Relaxed structures: Cd3HgS2Se2

In Cd3HgS2Se2, every Cd atom was replaced by Mg or Zn. Each began in the structure of Cd3HgS2Se2, and the atoms and the lattice relaxed within its symmetry.

Zn3HgS2Se2 (Pmm2), held on the lattice of Cd3HgS2Se2, relaxed in PBE (VASP):
{"group": "Pmm2", "cell": {"a": 4.306, "b": 8.607, "c": 6.077}, "sites": [["Hg", "1a", 0, 0, 0.9982], ["S", "2g", 0, 0.2671, 0.7366], ["Se", "1c", 0.5, 0, 0.289], ["Se", "1d", 0.5, 0.5, 0.2397], ["Zn", "1b", 0, 0.5, 0.9782], ["Zn", "2h", 0.5, 0.2634, 0.5109]]}
